Monoclinic CaThBr6 from first principles

CaThBr6 was modelled from CaThI6 (C2/m) by replacing I by Br.

Method
We optimised the atoms and lattice with plane-wave r2SCAN+D3(BJ) in our DFT code, keeping the symmetry. For comparison we relaxed it with the hybrid HSE06+D3(BJ) (our DFT code) and rVV10 (our DFT code).

Computing times, on virtual CPUs of a shared AMD EPYC server
Method | k-points | One run
r2SCAN+D3(BJ) (our DFT code) | 4×4×3 | 44 s on 1 CPU
rVV10 (our DFT code) | 4×4×3 | 20 s on 1 CPU
r2SCAN+D4 (our DFT code) | 4×4×3 | 26 s on 1 CPU
DD-r2SCANH+SOC (our DFT code) | 2×2×2 | 1.9 min on 2 CPUs
HSE06+D3(BJ) (our DFT code) | 3×3×2 | 46 s on 1 CPU
One run is the wall time to compute the 8-atom cell from scratch, at fixed geometry with those k-points, plus any analysis of its bands, orbitals and charges, which differs between methods. One run of DD-r2SCANH+SOC (our DFT code) leaves out the run for its permittivity. Semilocal runs correct the energies, forces and stresses of HSE06+D3(BJ) (our DFT code) for a coarse k-mesh, and a single run's time leaves them out.

Spin-orbit coupling is left out of the properties listed below, though the crystal holds Th. The formation energy's elemental references include the Br2 molecule. HSE06+D3(BJ) (our DFT code): In tests on layered crystals, this functional made a layer's own lattice about 1% too small, and put the layers about 3% too close. The HSE06+D3(BJ) k-mesh is coarse, which can put its gap about 0.05 eV off.

Structure
The crystal is monoclinic (C2/m). Its primitive cell in POSCAR format:
CaThBr6
1.0
3.5545 -5.9072 0.0373
3.5545 5.9072 0.0373
-2.1422 0 6.769
Ca Br Th
1 6 1
Direct
0 0 0
0.2491 0.2491 0.7436
0.7509 0.7509 0.2564
0.909 0.5802 0.7496
0.091 0.4198 0.2504
0.4198 0.091 0.2504
0.5802 0.909 0.7496
0.5 0.5 0.5

Properties
Band gap (eV): r2SCAN+D3(BJ) gives 4.18, HSE06+D3(BJ) gives 4.81, rVV10 gives 3.55
Formation energy (eV/atom): r2SCAN+D3(BJ) gives −2.282, rVV10 gives −2.129
Volume per atom (Å³): r2SCAN+D3(BJ) gives 35.65, HSE06+D3(BJ) gives 34.24, rVV10 gives 35.38
Bulk modulus (GPa): HSE06+D3(BJ) gives 19, rVV10 gives 19
Harmonic-mean electron mass (m_e): HSE06+D3(BJ) gives 0.900

In r2SCAN+D3(BJ) the valence edge is mainly Br p. The hybrid DD-r2SCANH+SOC in our DFT code disagrees on the band gap, giving 6.22 eV. TASK in the program VASP has no result, as it failed a test of convergence.

Stability
At 0 K, r2SCAN+D3(BJ) finds no imaginary vibration at the zone centre.